Relaxed structures: Ca2InGaN2

In Ca2InGaN2, a fraction x of the N atoms was replaced by P. Every composition used one cell of 12 atoms with 4 of these sites, and the atoms and the lattice relaxed.

Ca2InGaN2 (P4mm), relaxed in r2SCAN (VASP):
{"group": "P4mm", "cell": {"a": 3.61, "c": 7.871}, "sites": [["Ca", "1a", 0, 0, 0.2813], ["Ca", "1b", 0.5, 0.5, 0.9999], ["Ga", "1a", 0, 0, 0.7406], ["In", "1b", 0.5, 0.5, 0.566], ["N", "1a", 0, 0, 0.9746], ["N", "1b", 0.5, 0.5, 0.3017]]}

Ca2InGaN2 (P4mm), relaxed in PBEsol (VASP):
{"group": "P4mm", "cell": {"a": 3.579, "c": 7.818}, "sites": [["Ca", "1a", 0, 0, 0], ["Ca", "1b", 0.5, 0.5, 0.2814], ["Ga", "1b", 0.5, 0.5, 0.7409], ["In", "1a", 0, 0, 0.5657], ["N", "1a", 0, 0, 0.3002], ["N", "1b", 0.5, 0.5, 0.976]]}

Ca4In2Ga2PN3 (I4mm), relaxed in PBEsol (VASP):
{"group": "I4mm", "cell": {"a": 5.282, "c": 16.139}, "sites": [["Ca", "2a", 0, 0, 0.5034], ["Ca", "2a", 0, 0, 0.9851], ["Ca", "4b", 0, 0.5, 0.135], ["Ga", "4b", 0, 0.5, 0.3732], ["In", "2a", 0, 0, 0.3038], ["In", "2a", 0, 0, 0.7772], ["N", "2a", 0, 0, 0.6483], ["N", "4b", 0, 0.5, 0.4874], ["P", "2a", 0, 0, 0.1549]]}

Ca2InGaPN (Imm2), relaxed in PBEsol (VASP):
{"group": "Imm2", "cell": {"a": 5.445, "b": 5.504, "c": 16.377}, "sites": [["Ca", "2a", 0, 0, 0.5163], ["Ca", "2a", 0, 0, 0.9915], ["Ca", "2b", 0, 0.5, 0.3657], ["Ca", "2b", 0, 0.5, 0.8437], ["Ga", "2b", 0, 0.5, 0.1501], ["Ga", "2b", 0, 0.5, 0.6248], ["In", "2a", 0, 0, 0.1989], ["In", "2a", 0, 0, 0.7223], ["N", "2a", 0, 0, 0.8486], ["N", "2b", 0, 0.5, 0.513], ["P", "2a", 0, 0, 0.3482], ["P", "2b", 0, 0.5, 0.0129]]}

Ca4In2Ga2P3N (I4mm), relaxed in PBEsol (VASP):
{"group": "I4mm", "cell": {"a": 5.587, "c": 17.047}, "sites": [["Ca", "2a", 0, 0, 0.1243], ["Ca", "2a", 0, 0, 0.6564], ["Ca", "4b", 0, 0.5, 0.4888], ["Ga", "2a", 0, 0, 0.3565], ["Ga", "2a", 0, 0, 0.8754], ["In", "4b", 0, 0.5, 0.2971], ["N", "2a", 0, 0, 0.983], ["P", "2a", 0, 0, 0.4898], ["P", "4b", 0, 0.5, 0.1535]]}

Ca2InGaP2 (P4mm), relaxed in r2SCAN (VASP):
{"group": "P4mm", "cell": {"a": 4.094, "c": 8.803}, "sites": [["Ca", "1a", 0, 0, 0.9827], ["Ca", "1b", 0.5, 0.5, 0.302], ["Ga", "1b", 0.5, 0.5, 0.7116], ["In", "1a", 0, 0, 0.5899], ["P", "1a", 0, 0, 0.3107], ["P", "1b", 0.5, 0.5, 0.9671]]}

Ca2InGaP2 (P4mm), relaxed in PBEsol (VASP):
{"group": "P4mm", "cell": {"a": 4.038, "c": 8.69}, "sites": [["Ca", "1a", 0, 0, 0.9808], ["Ca", "1b", 0.5, 0.5, 0.3043], ["Ga", "1b", 0.5, 0.5, 0.7101], ["In", "1a", 0, 0, 0.591], ["P", "1a", 0, 0, 0.3076], ["P", "1b", 0.5, 0.5, 0.9702]]}
